Relaxed structures: Hf4NbN4

Films of Hf4NbN4 with (001) faces were cut to different thicknesses. Each has the bulk's composition, and bare surfaces. Indices refer to the conventional cell of the ordered crystal (I4/m). The in-plane lattice was held at the bulk's, and all atoms relaxed.

The (001) surface of Hf4NbN4 (I4/m), 4.5 Å film, relaxed in r2SCAN:
18
Lattice="7.0495 0 0 0 7.0495 0 0 0 15.2644" pbc="T T F"
N 4.237 1.379 6.43
N 1.379 2.813 6.43
N 5.671 4.237 6.43
N 2.813 5.671 6.43
Hf 2.16 0.755 6.565
Hf 6.295 2.16 6.565
Nb 3.525 3.525 6.639
Hf 0.755 4.889 6.565
Hf 4.889 6.295 6.565
Nb 0 0 8.626
Hf 4.279 1.364 8.699
Hf 1.364 2.77 8.699
Hf 5.685 4.279 8.699
Hf 2.77 5.685 8.699
N 2.146 0.712 8.834
N 6.337 2.146 8.834
N 0.712 4.904 8.834
N 4.904 6.337 8.834

The (001) surface of Hf4NbN4 (I4/m), 4.5 Å film, relaxed in PBEsol:
18
Lattice="7.0063 0 0 0 7.0063 0 0 0 15.2644" pbc="T T F"
N 4.211 1.387 6.424
N 1.387 2.795 6.424
N 5.619 4.211 6.424
N 2.795 5.619 6.424
Hf 2.158 0.753 6.579
Hf 6.253 2.158 6.579
Nb 3.503 3.503 6.62
Hf 0.753 4.848 6.579
Hf 4.848 6.253 6.579
Nb 0 0 8.645
Hf 4.256 1.345 8.685
Hf 1.345 2.75 8.685
Hf 5.661 4.256 8.685
Hf 2.75 5.661 8.685
N 2.116 0.708 8.841
N 6.299 2.116 8.841
N 0.708 4.891 8.841
N 4.891 6.299 8.841

The (001) surface of Hf4NbN4 (I4/m), 6.8 Å film, relaxed in r2SCAN:
27
Lattice="7.0495 0 0 0 7.0495 0 0 0 17.5289" pbc="T T F"
N 4.244 1.361 6.421
N 1.361 2.805 6.421
N 5.688 4.244 6.421
N 2.805 5.688 6.421
Hf 2.173 0.774 6.59
Hf 6.276 2.173 6.59
Nb 3.525 3.525 6.613
Hf 0.774 4.876 6.59
Hf 4.876 6.276 6.59
Nb 0 0 8.764
N 2.128 0.665 8.764
Hf 4.198 1.476 8.764
N 6.384 2.128 8.764
Hf 1.476 2.852 8.764
Hf 5.574 4.198 8.764
N 0.665 4.922 8.764
Hf 2.852 5.574 8.764
N 4.922 6.384 8.764
Hf 2.173 0.774 10.939
Hf 6.276 2.173 10.939
Nb 3.525 3.525 10.916
Hf 0.774 4.876 10.939
Hf 4.876 6.276 10.939
N 4.244 1.361 11.108
N 1.361 2.805 11.108
N 5.688 4.244 11.108
N 2.805 5.688 11.108

The (001) surface of Hf4NbN4 (I4/m), 6.8 Å film, relaxed in PBEsol:
27
Lattice="7.0063 0 0 0 7.0063 0 0 0 17.5289" pbc="T T F"
N 4.215 1.376 6.429
N 1.376 2.792 6.429
N 5.63 4.215 6.429
N 2.792 5.63 6.429
Hf 2.167 0.768 6.603
Hf 6.238 2.167 6.603
Nb 3.503 3.503 6.589
Hf 0.768 4.84 6.603
Hf 4.84 6.238 6.603
Nb 0 0 8.764
N 2.112 0.664 8.764
Hf 4.191 1.44 8.764
N 6.342 2.112 8.764
Hf 1.44 2.815 8.764
Hf 5.566 4.191 8.764
N 0.664 4.895 8.764
Hf 2.815 5.566 8.764
N 4.895 6.342 8.764
Hf 2.167 0.768 10.926
Hf 6.238 2.167 10.926
Nb 3.503 3.503 10.939
Hf 0.768 4.84 10.926
Hf 4.84 6.238 10.926
N 4.215 1.376 11.1
N 1.376 2.792 11.1
N 5.63 4.215 11.1
N 2.792 5.63 11.1

The (001) surface of Hf4NbN4 (I4/m), 9.1 Å film, relaxed in r2SCAN:
36
Lattice="7.0495 0 0 0 7.0495 0 0 0 19.7933" pbc="T T F"
N 4.24 1.365 6.439
N 1.365 2.809 6.439
N 5.685 4.24 6.439
N 2.809 5.685 6.439
Hf 2.18 0.776 6.576
Hf 6.274 2.18 6.576
Nb 3.525 3.525 6.636
Hf 0.776 4.87 6.576
Hf 4.87 6.274 6.576
N 2.133 0.681 8.721
N 6.369 2.133 8.721
N 0.681 4.916 8.721
N 4.916 6.369 8.721
Nb 0 0 8.777
Hf 4.216 1.447 8.796
Hf 1.447 2.833 8.796
Hf 5.602 4.216 8.796
Hf 2.833 5.602 8.796
Hf 2.077 0.691 10.998
Hf 6.358 2.077 10.998
Nb 3.525 3.525 11.016
Hf 0.691 4.972 10.998
Hf 4.972 6.358 10.998
N 4.205 1.392 11.072
N 1.392 2.844 11.072
N 5.658 4.205 11.072
N 2.844 5.658 11.072
Nb 0 0 13.157
Hf 4.3 1.345 13.217
Hf 1.345 2.749 13.217
Hf 5.704 4.3 13.217
Hf 2.749 5.704 13.217
N 2.16 0.716 13.354
N 6.334 2.16 13.354
N 0.716 4.889 13.354
N 4.889 6.334 13.354

The (001) surface of Hf4NbN4 (I4/m), 9.1 Å film, relaxed in PBEsol:
36
Lattice="7.0063 0 0 0 7.0063 0 0 0 19.7933" pbc="T T F"
N 4.213 1.378 6.449
N 1.378 2.793 6.449
N 5.628 4.213 6.449
N 2.793 5.628 6.449
Hf 2.17 0.767 6.597
Hf 6.239 2.17 6.597
Nb 3.503 3.503 6.613
Hf 0.767 4.837 6.597
Hf 4.837 6.239 6.597
N 2.112 0.681 8.742
N 6.326 2.112 8.742
N 0.681 4.895 8.742
N 4.895 6.326 8.742
Nb 0 0 8.758
Hf 4.205 1.416 8.797
Hf 1.416 2.801 8.797
Hf 5.591 4.205 8.797
Hf 2.801 5.591 8.797
Hf 2.088 0.702 10.996
Hf 6.305 2.088 10.996
Nb 3.503 3.503 11.035
Hf 0.702 4.919 10.996
Hf 4.919 6.305 10.996
N 4.184 1.391 11.052
N 1.391 2.822 11.052
N 5.615 4.184 11.052
N 2.822 5.615 11.052
Nb 0 0 13.181
Hf 4.271 1.334 13.196
Hf 1.334 2.736 13.196
Hf 5.673 4.271 13.196
Hf 2.736 5.673 13.196
N 2.125 0.71 13.344
N 6.297 2.125 13.344
N 0.71 4.882 13.344
N 4.882 6.297 13.344
